Ca2NiGaGe2 (Pnnm)

The starting structure is that of LiCa2Ge3 (Pnnm), with Li replaced by Ni, and the Ge on one of its sites replaced by Ga.

Method
VASP relaxed the atoms and the lattice in PBE, with PBE PAW potentials (Ca_pv, Ni_pv, Ga_d, Ge_d), a 520 eV cutoff, Gaussian smearing of 0.1 eV and 2×3×7 k-points along the computed cell's own vectors. The spins are collinear and spin–orbit coupling is left out, so no moment has an orbital part. An atom's moment is the part within a sphere round it, so the atoms' moments needn't add up to the cell's.

Computing times, on virtual CPUs of a shared Intel Xeon server
Method | k-points | Work | Runs | Total CPU time
PBE (VASP) | 2×3×7 | 1 cell of 24 atoms, relaxed | 5 | 7.3 h
A total includes any relaxation, mostly from another method's geometry, and further runs for band edges, spin states, other properties or references, whose cells and meshes can differ.

The PBE formation energy is against the pure elements, each relaxed by the same method, and has no fitted corrections. In a test on known compounds, such values lay typically 0.05 eV per atom from measured enthalpies, and over 0.18 in one case of ten. It doesn't show whether the crystal is stable against other compounds.

Structure
The crystal is orthorhombic (Pnnm). Its 24-atom cell in extended XYZ format, in Å:
24
Lattice="11.3945 0 0 0 10.8927 0 0 0 4.0541" pbc="T T T"
Ca 0.791 1.599 0
Ca 1.937 4.569 2.027
Ca 10.604 9.293 0
Ca 7.634 0.878 0
Ca 9.457 6.324 2.027
Ca 6.488 3.847 2.027
Ca 3.76 10.015 0
Ca 4.906 7.046 2.027
Ni 1.488 7.637 2.027
Ni 9.907 3.255 2.027
Ni 4.209 2.191 0
Ni 7.185 8.702 0
Ga 1.332 10.11 2.027
Ga 7.029 6.229 0
Ga 4.365 4.664 0
Ga 10.063 0.782 2.027
Ge 2.774 7.022 0
Ge 5.34 1.238 2.027
Ge 2.923 1.575 2.027
Ge 6.054 9.655 2.027
Ge 8.471 9.317 2.027
Ge 0.357 6.684 0
Ge 8.621 3.871 0
Ge 11.038 4.209 0

Spin moments in μB, in the same order of atoms:
PBE: 0.00 0.00 0.00 0.00 0.00 0.00 0.00 0.00 0.00 0.00 0.00 0.00 0.00 0.00 0.00 0.00 0.00 0.00 0.00 0.00 0.00 0.00 0.00 0.00

Results
Net spin moment of the 24-atom cell: PBE gives 0.00 μB
Formation energy: PBE gives −0.461 eV/atom
Volume: PBE gives 20.97 Å³ per atom

In PBE the state given has no atom with a moment of 0.1 μB or more, and no gap or one of under 0.1 eV. Its spins started with sizes of 1.5 μB on Ni. The crystal was first relaxed from a start with parallel spins, and two other patterns of signs were then tried at that geometry. Both ended with much the same moments as the first. An order that wasn't tried may lie lower. The relaxation kept the symmetry of the atoms and their starting spins. Any distortions of under 0.02 Å were then averaged out.